Cu4Cd3Sn3 (P2/m)

Cu4Cd3Sn3 was built from Pt4Cd3Sn3 (P2/m; itself made from Al3Ni2 by substitution) by replacing Pt by Cu.

The DFT code relaxed the cell in PBEsol, with the DFT code's soft PAW datasets, plane waves to 420 eV, Gaussian smearing of 0.1 eV. A copy was also relaxed with the machine-learned potential SevenNet-l3i5 and r2SCAN.

Computing times, on virtual CPUs of a shared Intel Xeon (Granite Rapids) server
Method | k-points | One run
PBEsol | 6×8×4 | 4.2 min on 1 CPU
r2SCAN | 6×8×4 | 1.9 min on 2 CPUs
SevenNet-l3i5 | n/a | under 1 s on 1 CPU
One run is the wall time to compute the 10-atom cell from scratch, at fixed geometry with those k-points, plus any analysis of its bands, orbitals and charges, which differs between methods.

An atom moved by 0.8 Å as the cell relaxed, so its bonds may not be those that it was built with. The density of states is a broadened average over interpolated bands, and can be 20% or more from the value at the Fermi level itself.

The crystal is monoclinic (P2/m). Its primitive cell in POSCAR format:
Cu4Cd3Sn3
1.0
5.457 0 0.3651
0 4.2612 0
0.5183 0 8.0678
Cd Sn Cu
3 3 4
Direct
0 0 0
0.6893 0.5 0.8645
0.3107 0.5 0.1355
0.4537 0 0.6811
0 0.5 0.5
0.5463 0 0.3189
0.9536 0 0.6847
0.1908 0.5 0.8027
0.8092 0.5 0.1973
0.0464 0 0.3153

Property | PBEsol | SevenNet-l3i5 | r2SCAN
Formation energy (eV/atom) | 0.026 | 0.019 | 0.069
Volume per atom (Å³) | 18.68 | 19.87 | 19.10
Bulk modulus (GPa) | n/a | 73 | n/a
Density of states at E_F (states/eV per atom) | 0.32 | n/a | 0.31

It has no band gap in PBEsol.

At 0 K, SevenNet-l3i5 finds no imaginary vibration in a supercell of 40 atoms. In PBEsol it is unstable against its elements.